Relaxed structures: NbVC2

One point defect at a time was put into NbVC2: V vacancy; Nb vacancy; N interstitial. The perfect cell has 28 atoms. Its lattice was held, and the atoms relaxed.

A neutral V vacancy in NbVC2 (R-3m), 28-atom cell, relaxed in PBEsol:
{"group": "R-3", "cell": {"a": 8.065, "c": 14.765}, "sites": [["C", "6c", 0, 0, 0.2459], ["C", "18f", 0.0478, 0.2384, 0.9116], ["C", "18f", 0.0511, 0.2458, 0.422], ["Nb", "3a", 0, 0, 0], ["Nb", "18f", 0.051, 0.2341, 0.6616], ["V", "18f", 0.0501, 0.2432, 0.1676]]}

A neutral Nb vacancy in NbVC2 (R-3m), 28-atom cell, relaxed in PBEsol:
{"group": "R-3", "cell": {"a": 8.065, "c": 14.765}, "sites": [["C", "6c", 0, 0, 0.244], ["C", "18f", 0.0452, 0.2374, 0.4224], ["C", "18f", 0.0478, 0.2374, 0.9115], ["Nb", "18f", 0.0531, 0.2448, 0.6685], ["V", "3b", 0, 0, 0.5], ["V", "18f", 0.0558, 0.2313, 0.162]]}

A neutral N interstitial in NbVC2 (R-3m), 28-atom cell, relaxed in PBEsol:
29
Lattice="4.5724 -0.88 -4.9216 -3.0482 -3.5198 -4.9216 -1.5241 4.3998 -4.9216" pbc="T T T"
Nb -0.031 0.003 -14.68
C -0.054 0.006 -11.048
Nb 1.462 0.878 -9.77
Nb -0.048 -1.752 -9.724
Nb -1.542 0.835 -9.672
C 0.1 -3.584 -8.454
C 1.439 -0.88 -8.467
C -3.071 1.814 -8.463
C 2.956 1.796 -8.476
C -0.039 1.748 -8.423
C -1.649 -1.097 -8.299
C -2.692 -2.002 -7.633
V 1.607 -2.575 -7.301
V -0.065 0.026 -7.268
V 2.762 -0.01 -7.327
V -3.195 0.23 -7.31
V 1.497 2.526 -7.282
V -1.567 2.608 -7.288
V -1.064 -2.893 -7.193
N -3.093 -1.722 -6.288
C -1.608 0.86 -6.161
C 0.047 -1.791 -6.063
C 3.02 -1.718 -6.131
C 1.455 0.86 -6.113
C 0.007 3.486 -6.123
Nb -0.114 1.774 -4.928
Nb -1.522 -0.861 -4.786
Nb 1.485 -0.873 -4.802
C 0.061 0.166 -3.358
